Relaxed structures: In2GaAl3As6

In In2GaAl3As6, one Ga atom in 4 was replaced by Si, Ge or Tl. All runs used one cell of 48 atoms, in which the atoms and the lattice relaxed.

In2GaAl3As6 (started in P1), relaxed in HSE06:
{"group": "Cm", "cell": {"a": 17.951, "b": 4.111, "c": 8.229, "beta": 103.22}, "sites": [["Al", "2a", 0.0822, 0, 0.2866], ["Al", "2a", 0.2505, 0.5, 0.1304], ["Al", "2a", 0.4144, 0, 0.9656], ["As", "2a", 0.1619, 0.5, 0.3198], ["As", "2a", 0.1715, 0.5, 0.8462], ["As", "2a", 0.3307, 0, 0.1689], ["As", "2a", 0.3448, 0, 0.6691], ["As", "2a", 0.493, 0.5, 0.0115], ["As", "2a", 0.4988, 0.5, 0.4859], ["Ga", "2a", 0.4189, 0, 0.4503], ["In", "2a", 0.0802, 0, 0.7951], ["In", "2a", 0.253, 0.5, 0.6205]]}

Si substituting for Ga in In2GaAl3As6 (P1), 1 in 4, relaxed in r2SCAN:
48
Lattice="-8.9584 6.1791 0.0117 -7.0549 -2.0494 -8.0098 -1.8885 -8.2271 8.0237" pbc="T T T"
As -10.457 -0.004 -6.795
In -8.869 -2.021 -6.381
As -13.872 2.067 -5.347
In -12.319 0.007 -4.958
In -12.311 4.109 -4.944
As -8.008 -6.156 -3.881
As -7.976 -1.997 -3.875
As -7.98 2.004 -3.878
Ga -6.634 -4.109 -3.594
Si -6.652 0.005 -3.613
As -11.224 -4.089 -2.548
As -11.259 0.008 -2.543
As -11.22 4.109 -2.55
Al -9.869 -6.155 -2.288
Al -9.874 -2.02 -2.27
Al -9.871 2.033 -2.271
As -5.628 -0.002 -1.412
As -5.595 -4.111 -1.34
As -14.556 -2.048 -1.319
Al -4.222 -2.07 -1.062
Al -13.174 -4.093 -1.024
Al -13.203 0.007 -1.021
As -8.793 -6.161 -0.084
As -8.799 -2.05 -0.075
As -8.801 2.064 -0.075
Al -7.486 -8.219 0.283
Al -7.477 -4.104 0.288
Al -7.494 0.006 0.282
Al -7.48 4.121 0.282
As -3.365 -2.032 1.229
As -12.315 -4.103 1.265
As -12.337 0.003 1.257
In -10.78 -6.187 1.639
In -10.773 -2.039 1.669
In -10.792 2.07 1.659
As -6.84 -8.226 2.709
As -6.803 -4.102 2.665
As -6.814 0.001 2.658
In -5.251 -6.15 3.07
In -5.244 -2.042 3.052
As -9.901 -2.056 4.144
Ga -8.529 -4.102 4.425
Ga -8.548 0.01 4.426
As -4.174 -6.169 5.468
Al -11.765 -2.046 5.734
As -7.487 -4.099 6.676
Al -6.137 -6.151 6.948
As -10.686 -2.05 7.937

Si substituting for Ga in In2GaAl3As6 (P1), 1 in 4, relaxed in PBEsol:
48
Lattice="-8.949 6.166 0.0148 -7.045 -2.0454 -7.9897 -1.8884 -8.2086 8.0053" pbc="T T T"
As -10.449 -0.007 -6.773
In -8.857 -2.016 -6.367
As -13.854 2.064 -5.325
In -12.307 0.007 -4.942
In -12.295 4.099 -4.926
As -7.998 -6.14 -3.876
As -7.969 -1.992 -3.868
As -7.972 1.998 -3.874
Ga -6.627 -4.096 -3.583
Si -6.643 0.003 -3.607
As -11.21 -4.079 -2.543
As -11.251 0.009 -2.536
As -11.204 4.099 -2.543
Al -9.857 -6.14 -2.283
Al -9.864 -2.013 -2.263
Al -9.859 2.025 -2.263
As -5.621 -0.003 -1.413
As -5.59 -4.101 -1.336
As -14.542 -2.044 -1.314
Al -4.215 -2.065 -1.062
Al -13.158 -4.083 -1.021
Al -13.191 0.008 -1.015
As -8.784 -6.146 -0.078
As -8.79 -2.044 -0.068
As -8.793 2.06 -0.067
Al -7.476 -8.2 0.287
Al -7.465 -4.093 0.292
Al -7.481 0.007 0.282
Al -7.469 4.113 0.286
As -3.362 -2.026 1.232
As -12.301 -4.095 1.271
As -12.325 0.002 1.263
In -10.771 -6.178 1.633
In -10.762 -2.035 1.666
In -10.783 2.065 1.655
As -6.827 -8.209 2.708
As -6.794 -4.091 2.666
As -6.807 0 2.659
In -5.238 -2.037 3.048
In -5.246 -6.135 3.067
As -9.89 -2.053 4.133
Ga -8.521 -4.097 4.417
Ga -8.543 0.01 4.418
As -4.169 -6.155 5.455
Al -11.753 -2.04 5.722
As -7.482 -4.087 6.661
Al -6.134 -6.137 6.929
As -10.678 -2.044 7.925

Si substituting for Ga in In2GaAl3As6 (P1), 1 in 4, relaxed in HSE06:
48
Lattice="-8.9574 6.187 0.004 -7.0635 -2.0555 -8.0129 -1.8853 -8.2434 8.02" pbc="T T T"
As -10.45 -0.008 -6.794
In -8.876 -2.037 -6.383
As -13.868 2.065 -5.359
In -12.322 -0.001 -4.97
In -12.321 4.116 -4.952
As -8.017 -6.164 -3.894
As -7.977 -2.013 -3.884
As -7.982 2.018 -3.892
Ga -6.64 -4.123 -3.599
Si -6.661 0.004 -3.614
As -11.237 -4.1 -2.559
As -11.259 0.004 -2.556
As -11.229 4.115 -2.56
Al -9.878 -6.165 -2.297
Al -9.877 -2.034 -2.282
Al -9.875 2.04 -2.284
As -5.626 -0.003 -1.412
As -5.595 -4.123 -1.344
As -14.56 -2.055 -1.326
Al -4.229 -2.072 -1.061
Al -13.184 -4.103 -1.03
Al -13.2 -0.002 -1.027
As -8.802 -6.174 -0.088
As -8.803 -2.058 -0.082
As -8.807 2.065 -0.083
Al -7.494 -8.236 0.282
Al -7.48 -4.117 0.281
Al -7.496 0.004 0.273
Al -7.481 4.123 0.275
As -3.366 -2.037 1.229
As -12.319 -4.112 1.258
As -12.328 -0.003 1.252
In -10.787 -6.194 1.632
In -10.796 2.073 1.648
In -10.775 -2.054 1.659
As -6.808 0.001 2.648
As -6.839 -8.242 2.705
As -6.795 -4.113 2.656
In -5.247 -2.046 3.045
In -5.251 -6.168 3.063
As -9.899 -2.067 4.13
Ga -8.528 -4.115 4.416
Ga -8.552 0.008 4.419
As -4.171 -6.181 5.46
Al -11.764 -2.058 5.721
As -7.481 -4.112 6.669
Al -6.13 -6.171 6.949
As -10.685 -2.059 7.927

Ge substituting for Ga in In2GaAl3As6 (P1), 1 in 4, relaxed in r2SCAN:
48
Lattice="-8.9744 6.1837 0.0005 -7.086 -2.0632 -8.0214 -1.8887 -8.2433 8.0181" pbc="T T T"
As -10.451 -0.002 -6.783
In -8.918 -2.072 -6.393
As -13.906 2.055 -5.368
In -12.347 -0.006 -4.977
In -12.338 4.105 -4.977
As -8.038 -6.196 -3.895
As -8.049 -2.124 -3.904
As -8.049 2.126 -3.897
Ga -6.667 -4.159 -3.612
Ge -6.682 0.002 -3.612
As -11.282 -4.129 -2.564
As -11.267 -0.001 -2.567
As -11.281 4.126 -2.562
Al -9.908 -6.183 -2.303
Al -9.915 -2.071 -2.295
Al -9.915 2.068 -2.292
As -5.617 -4.13 -1.359
As -14.586 -2.059 -1.362
As -5.602 0.003 -1.302
Al -13.221 -0.003 -1.05
Al -13.23 -4.119 -1.05
Al -4.253 -2.075 -1.047
As -8.82 -6.182 -0.101
As -8.821 -2.062 -0.097
As -8.822 2.063 -0.095
Al -7.502 -8.244 0.249
Al -7.502 -4.123 0.271
Al -7.513 0.002 0.291
Al -7.504 4.121 0.274
As -12.343 -4.118 1.225
As -3.376 -2.069 1.227
As -12.34 -0.002 1.226
In -10.8 -6.178 1.631
In -10.798 -2.061 1.645
In -10.799 2.06 1.646
As -6.795 -8.245 2.625
As -6.82 -4.119 2.652
As -6.82 0.001 2.662
In -5.252 -6.169 3.041
In -5.261 -2.057 3.042
As -9.924 -2.048 4.125
Ga -8.552 -4.088 4.412
Ga -8.563 0.004 4.414
As -4.189 -6.183 5.456
Al -11.795 -2.06 5.717
As -7.505 -4.117 6.667
Al -6.131 -6.168 6.977
As -10.71 -2.06 7.921

Ge substituting for Ga in In2GaAl3As6 (P1), 1 in 4, relaxed in PBEsol:
48
Lattice="-8.9608 6.1741 0.0023 -7.0734 -2.0596 -8.0012 -1.8866 -8.2293 7.9991" pbc="T T T"
As -10.437 -0.004 -6.763
In -8.901 -2.065 -6.377
As -13.882 2.052 -5.347
In -12.328 -0.005 -4.964
In -12.318 4.098 -4.964
As -8.024 -6.182 -3.889
As -8.029 -2.109 -3.894
As -8.032 2.113 -3.89
Ga -6.655 -4.148 -3.599
Ge -6.671 0.003 -3.601
As -11.263 -4.12 -2.562
As -11.252 -0.001 -2.562
As -11.262 4.118 -2.559
Al -9.894 -6.171 -2.299
Al -9.901 -2.065 -2.289
Al -9.901 2.061 -2.286
As -5.608 -4.123 -1.354
As -14.563 -2.054 -1.355
As -5.598 0.003 -1.307
Al -13.208 -4.111 -1.046
Al -4.245 -2.072 -1.048
Al -13.201 -0.003 -1.045
As -8.807 -6.171 -0.098
As -8.807 -2.058 -0.093
As -8.81 2.061 -0.091
Al -7.49 -8.229 0.252
Al -7.488 -4.116 0.275
Al -7.501 0.003 0.294
Al -7.49 4.115 0.277
As -12.321 -4.111 1.229
As -3.37 -2.062 1.228
As -12.319 -0.003 1.23
In -10.784 -6.171 1.626
In -10.78 -2.058 1.642
In -10.785 2.059 1.642
As -6.784 -8.232 2.629
As -6.807 -4.112 2.652
As -6.81 0.001 2.664
In -5.243 -6.158 3.035
In -5.254 -2.053 3.034
As -9.907 -2.046 4.113
Ga -8.539 -4.083 4.405
Ga -8.555 0.006 4.408
As -4.182 -6.173 5.44
Al -11.779 -2.057 5.702
As -7.494 -4.109 6.652
Al -6.124 -6.156 6.956
As -10.695 -2.056 7.906

Ge substituting for Ga in In2GaAl3As6 (P1), 1 in 4, relaxed in HSE06:
48
Lattice="-8.978 6.1878 0.0012 -7.0875 -2.0636 -8.0263 -1.8916 -8.251 8.0269" pbc="T T T"
As -10.453 0.003 -6.783
In -8.923 -2.071 -6.399
As -13.905 2.059 -5.37
In -12.351 -0.005 -4.982
In -12.34 4.11 -4.979
As -8.043 -6.198 -3.9
As -8.06 -2.122 -3.91
As -8.057 2.123 -3.905
Ga -6.67 -4.157 -3.614
Ge -6.681 0.001 -3.614
As -11.292 -4.131 -2.563
As -11.277 -0.001 -2.569
As -11.289 4.129 -2.562
Al -9.913 -6.186 -2.302
Al -9.922 -2.073 -2.295
Al -9.92 2.069 -2.293
As -5.62 -4.132 -1.356
As -14.593 -2.062 -1.358
As -5.602 0.002 -1.299
Al -13.238 -4.123 -1.043
Al -4.254 -2.076 -1.042
Al -13.227 -0.004 -1.044
As -8.825 -6.189 -0.096
As -8.829 -2.064 -0.093
As -8.827 2.063 -0.093
Al -7.502 -8.251 0.255
Al -7.506 -4.127 0.275
Al -7.514 0 0.292
Al -7.507 4.124 0.276
As -12.349 -4.122 1.233
As -3.374 -2.071 1.234
As -12.343 0 1.235
In -10.804 -6.182 1.632
In -10.806 -2.064 1.646
In -10.802 2.062 1.647
As -6.788 -8.252 2.628
As -6.817 -4.123 2.656
As -6.818 -0.001 2.662
In -5.253 -6.174 3.045
In -5.261 -2.06 3.045
As -9.932 -2.055 4.126
Ga -8.558 -4.097 4.417
Ga -8.566 0.001 4.415
As -4.194 -6.189 5.462
Al -11.802 -2.064 5.725
As -7.511 -4.123 6.677
Al -6.135 -6.176 6.989
As -10.719 -2.063 7.933

Tl substituting for Ga in In2GaAl3As6 (P1), 1 in 4, relaxed in r2SCAN:
48
Lattice="-8.9955 6.1863 -0.0008 -7.1029 -2.0628 -8.0388 -1.892 -8.2468 8.0358" pbc="T T T"
As -10.456 0.018 -6.776
In -8.956 -2.088 -6.426
As -13.94 2.06 -5.378
In -12.374 0.002 -4.987
In -12.343 4.099 -5
As -8.054 -6.218 -3.901
As -8.156 -2.226 -3.932
Ga -6.688 -4.178 -3.621
Tl -6.705 0 -3.609
As -11.326 -4.146 -2.564
As -11.294 0.001 -2.574
As -11.333 4.144 -2.559
Al -9.933 -6.191 -2.306
Al -9.965 -2.09 -2.293
Al -9.967 2.092 -2.291
As -5.635 -4.131 -1.365
As -14.612 -2.059 -1.391
As -5.566 0.008 -1.178
Al -13.273 -4.128 -1.058
Al -13.248 0.003 -1.059
Al -4.263 -2.082 -1.022
As -8.832 -6.188 -0.108
As -8.842 -2.061 -0.101
As -8.838 2.065 -0.104
Al -7.5 -8.249 0.224
Al -7.52 -4.123 0.273
Al -7.531 0.002 0.314
Al -7.524 4.125 0.277
As -12.368 -4.116 1.205
As -3.379 -2.101 1.243
As -12.349 0.012 1.216
In -10.814 -6.156 1.617
In -10.822 -2.06 1.641
In -10.797 2.056 1.65
As -6.704 -8.246 2.539
As -6.839 -4.124 2.659
As -6.833 0 2.678
In -5.236 -6.158 3.034
In -5.275 -2.066 3.052
As -10.043 -6.018 4.113
As -9.952 -2.035 4.131
Ga -8.577 -4.071 4.421
Ga -8.574 -0.001 4.415
As -4.204 -6.184 5.47
Al -11.827 -2.057 5.732
As -7.53 -4.124 6.682
Al -6.128 -6.161 7.024
As -10.737 -2.059 7.937

Tl substituting for Ga in In2GaAl3As6 (P1), 1 in 4, relaxed in PBEsol:
48
Lattice="-8.9785 6.177 -0.0001 -7.0888 -2.0596 -8.018 -1.8884 -8.2336 8.0151" pbc="T T T"
As -10.434 0.019 -6.754
In -8.94 -2.085 -6.413
As -13.911 2.058 -5.359
In -12.351 0.002 -4.974
In -12.32 4.093 -4.986
As -8.037 -6.208 -3.894
As -8.138 -2.22 -3.927
Ga -6.677 -4.171 -3.611
Tl -6.697 -0.001 -3.595
As -11.305 -4.14 -2.56
As -11.273 0.002 -2.571
As -11.312 4.138 -2.555
Al -9.915 -6.181 -2.302
Al -9.949 -2.086 -2.289
Al -9.951 2.089 -2.287
As -5.625 -4.125 -1.364
As -14.584 -2.054 -1.387
As -5.555 0.009 -1.176
Al -13.25 -4.121 -1.056
Al -13.223 0.004 -1.057
Al -4.257 -2.08 -1.022
As -8.814 -6.177 -0.106
As -8.825 -2.057 -0.1
As -8.821 2.062 -0.102
Al -7.484 -8.236 0.227
Al -7.503 -4.116 0.274
Al -7.516 0.003 0.315
Al -7.508 4.12 0.279
As -12.343 -4.109 1.207
As -3.372 -2.099 1.244
As -12.323 0.013 1.218
In -10.792 -6.146 1.611
In -10.8 -2.056 1.635
In -10.774 2.053 1.644
As -6.693 -8.233 2.544
As -6.824 -4.118 2.657
As -6.818 0 2.676
In -5.226 -6.149 3.026
In -5.265 -2.063 3.044
As -10.022 -6.011 4.1
As -9.931 -2.032 4.116
Ga -8.562 -4.064 4.411
Ga -8.56 0 4.406
As -4.195 -6.175 5.451
Al -11.805 -2.054 5.716
As -7.516 -4.118 6.664
Al -6.116 -6.149 7.004
As -10.717 -2.055 7.919

Tl substituting for Ga in In2GaAl3As6 (P1), 1 in 4, relaxed in HSE06:
48
Lattice="-9.0016 6.1918 -0.0012 -7.1079 -2.0644 -8.043 -1.894 -8.2559 8.0413" pbc="T T T"
As -10.462 0.017 -6.779
In -8.964 -2.089 -6.428
As -13.942 2.063 -5.381
In -12.381 0.002 -4.992
In -12.351 4.105 -5.006
As -8.063 -6.221 -3.906
As -8.157 -2.215 -3.936
Ga -6.693 -4.177 -3.623
Tl -6.707 0 -3.61
As -11.336 -4.149 -2.568
As -11.306 0.001 -2.577
As -11.341 4.147 -2.564
Al -9.941 -6.197 -2.306
Al -9.972 -2.091 -2.295
Al -9.973 2.092 -2.293
As -5.64 -4.135 -1.362
As -14.624 -2.062 -1.386
As -5.574 0.006 -1.188
Al -13.282 -4.133 -1.056
Al -13.258 0.002 -1.056
Al -4.265 -2.083 -1.021
As -8.843 -6.195 -0.103
As -8.852 -2.064 -0.099
As -8.847 2.066 -0.101
Al -7.508 -8.258 0.23
Al -7.526 -4.128 0.275
Al -7.536 0.001 0.314
Al -7.529 4.129 0.278
As -12.374 -4.121 1.21
As -3.379 -2.101 1.246
As -12.356 0.011 1.22
In -10.826 -6.165 1.619
In -10.831 -2.062 1.641
In -10.808 2.058 1.649
As -6.712 -8.254 2.55
As -6.837 -4.129 2.661
As -6.832 0 2.679
In -5.24 -6.167 3.034
In -5.277 -2.069 3.051
As -10.047 -6.037 4.114
As -9.961 -2.04 4.13
Ga -8.584 -4.079 4.423
Ga -8.581 -0.001 4.418
As -4.21 -6.191 5.47
Al -11.836 -2.061 5.736
As -7.535 -4.129 6.689
Al -6.134 -6.17 7.029
As -10.748 -2.063 7.944
